Relaxed structures: SrF2

The outermost plane of F on both faces of a (111) film of SrF2 was replaced by H or Cl. The film has 9 atoms in its cell. They relaxed, at the in-plane lattice that an earlier step gave it.

A (111) film of SrF2, about 10 Å thick, relaxed in PBEsol (GPAW) (doubtful):
9
Lattice="4.0711 0 0 -2.0355 3.5256 0 0 0 21.3251" pbc="T T F"
F 0 0 6.517
Sr 2.036 1.175 7.334
F 0 2.35 8.181
F 2.036 1.175 9.814
Sr 0 2.35 10.663
F 0 0 11.511
F 0 2.35 13.144
Sr 0 0 13.991
F 2.036 1.175 14.808

A (111) film of SrF2, about 10 Å thick, with H for the outermost F, relaxed in PBEsol (GPAW):
9
Lattice="4.0711 0 0 -2.0355 3.5256 0 0 0 21.2286" pbc="T T F"
H 0 0 6.44
Sr 2.036 1.175 7.295
F 0 2.35 8.129
F 2.036 1.175 9.767
Sr 0 2.35 10.614
F 0 0 11.462
F 0 2.35 13.099
Sr 0 0 13.934
H 2.036 1.175 14.788

A (111) film of SrF2, about 10 Å thick, with Cl for the outermost F, relaxed in PBEsol (GPAW):
9
Lattice="4.0711 0 0 -2.0355 3.5256 0 0 0 21.2286" pbc="T T F"
Cl 0 0 5.696
Sr 2.036 1.175 7.262
F 0 2.35 8.126
F 2.036 1.175 9.765
Sr 0 2.35 10.614
F 0 0 11.463
F 0 2.35 13.102
Sr 0 0 13.966
Cl 2.036 1.175 15.532
